CaPtBN (P4/nmm)

CaPtBN was built from CaNiBN (P4/nmm) by replacing Ni by Pt.

PBEsol: plane-wave DFT (VASP), gave the structure
PET-OMAD-S: machine-learned potential, relaxed for itself
LDA: plane-wave DFT (GPAW), relaxed for itself

Computing times, on virtual CPUs of a shared Intel Xeon server
Method | k-points | One run
PBEsol (VASP) | 10×10×5 | not given
LDA (GPAW) | 10×10×5 | 2.7 min on 4 CPUs
r2SCAN (VASP) | 10×10×5 | not given
rMS-RPBEl (VASP) | 10×10×5 | not given
HSE06 (VASP) | 10×10×4 | not given
PET-OMAD-S | n/a | under 1 s on 1 CPU
One run is the wall time to compute the 8-atom cell from scratch, at fixed geometry with those k-points, plus any analysis of its bands, orbitals and charges, which differs between methods. HSE06 (VASP) takes its exact exchange from every second k-point along each axis.

The thermal expansion is from quasi-harmonic theory to first order, for the perfect crystal. Against 85 measured crystals, PBEsol's mean coefficient was typically 8% off in insulators and 12% in metals, mostly too low, and one time in ten a quarter off or more. The phonons were computed in supercells, with k-meshes of their own and a smearing of 0.3 eV. The learned potential's expansion is only a rough guide: typically 10% off PBEsol's, and at times a third or more. A metal's electrons add a small part, which the learned potential leaves out. The heat capacity is that of harmonic phonons and any free electrons at the static lattice, with the work of expansion. Against 97 measured crystals, PBEsol's heat capacity was typically 1.5% off, and one time in ten 5% or more.

Tetragonal, P4/nmm (No. 129, origin choice 1), with a = 3.749 Å, c = 7.606 Å
B 2c (0, 1/2, 0.164)
N 2c (0, 1/2, 0.346)
Ca 2c (1/2, 0, 0.346)
Pt 2a (0, 0, 0)

Formation energy (eV/atom): PBEsol gives −1.065, LDA gives −1.151
Volume per atom (Å³): PBEsol gives 13.36, PET-OMAD-S gives 13.31, LDA gives 12.99
Mean linear thermal expansion coefficient at 300 K (10⁻⁶/K): PBEsol gives 9.45, PET-OMAD-S gives 9.72
Heat capacity at constant pressure at 300 K (J/(K·mol of atoms)): PBEsol gives 20.5, PET-OMAD-S gives 20.4

It has no band gap in PBEsol. It has none in HSE06 either.

At 0 K, PBEsol finds no imaginary vibration at the zone centre.